Relaxed structures: SrLa7

Films of SrLa7 were cut with (010) or (100) faces. Each has the bulk's composition, and bare surfaces. The in-plane lattice was held at the bulk's, and all atoms relaxed.

The (010) surface of SrLa7 (Immm), 11.4 Å film, relaxed in r2SCAN:
16
Lattice="14.1371 0 0 0 3.795 0 0 0 23.786" pbc="T T F"
La 1.688 1.898 6.701
La 12.449 1.898 6.701
Sr 7.069 1.898 8.888
La 3.54 0 8.973
La 10.597 0 8.973
La 0 0 9.213
La 1.902 1.898 11.694
La 12.235 1.898 11.694
La 5.166 0 12.092
La 8.971 0 12.092
La 7.069 1.898 14.573
La 3.529 1.898 14.813
La 10.609 1.898 14.813
Sr 0 0 14.898
La 5.38 0 17.085
La 8.757 0 17.085

The (010) surface of SrLa7 (Immm), 11.4 Å film, relaxed in PBEsol:
16
Lattice="13.7914 0 0 0 3.688 0 0 0 23.786" pbc="T T F"
La 1.672 1.844 6.81
La 12.119 1.844 6.81
Sr 6.896 1.844 9.045
La 3.456 0 9.066
La 10.336 0 9.066
La 0 0 9.25
La 1.85 1.844 11.646
La 11.942 1.844 11.646
La 5.046 0 12.14
La 8.746 0 12.14
La 6.896 1.844 14.536
Sr 0 0 14.741
La 3.44 1.844 14.72
La 10.351 1.844 14.72
La 5.224 0 16.976
La 8.568 0 16.976
